Computed properties of Mg8SeTe7 (Fmm2)

Mg8SeTe7 was built from Cd8SeTe7 (Fmm2; itself made from CdTe by substitution) by replacing Cd by Mg.

The geometry is from r2SCAN (VASP, 450 eV cutoff) under symmetry constraints. Values from PBEsol (Quantum ESPRESSO) and the machine-learned potential MACE-MPA-0 follow a separate relaxation.

Computing times, on virtual CPUs of a shared Intel Xeon server
Method | k-points | One run
r2SCAN (VASP) | 4×4×4 | not given
PBEsol (Quantum ESPRESSO) | 4×4×4 | 2.9 min on 8 CPUs
HSE06 (VASP) | 2×2×2 | not given
MACE-MPA-0 | n/a | under 1 s on 1 CPU
One run is the wall time to compute the 16-atom cell from scratch, at fixed geometry with those k-points, plus any analysis of its bands, orbitals and charges, which differs between methods.

Spin-orbit coupling is left out of the properties listed below, though the crystal holds Te.

Property | r2SCAN | PBEsol | MACE-MPA-0
Band gap (eV) | 2.92 | 2.22 | n/a
Formation energy (eV/atom) | −1.103 | −0.865 | −0.944
Volume per atom (Å³) | 32.66 | 32.33 | 33.18
Bulk modulus (GPa) | n/a | n/a | 38
Harmonic-mean electron mass (m_e) | 0.222 | n/a | n/a

In r2SCAN the gap is nearly direct; the valence edge is mainly Te p; the conduction edge is mainly Te s and Mg s.

At 0 K, MACE-MPA-0 finds no imaginary vibration in a supercell of 32 atoms.

The crystal is orthorhombic (Fmm2). Its primitive cell in extended XYZ format, in Å:
16
Lattice="0 9.0469 6.3875 4.5212 0 6.3875 4.5212 9.0469 0" pbc="T T T"
Se 4.521 9.047 11.177
Mg 6.662 9.047 9.679
Mg 4.521 2.101 6.326
Mg 6.782 13.57 9.552
Mg 4.521 6.759 6.379
Mg 2.381 9.047 9.679
Mg 4.521 11.335 6.379
Mg 2.261 4.523 3.164
Mg 4.521 15.993 6.326
Te 6.79 6.829 7.985
Te 6.79 11.265 7.985
Te 4.521 4.449 4.797
Te 2.252 6.829 7.985
Te 4.521 9.047 4.781
Te 2.252 11.265 7.985
Te 4.521 13.644 4.797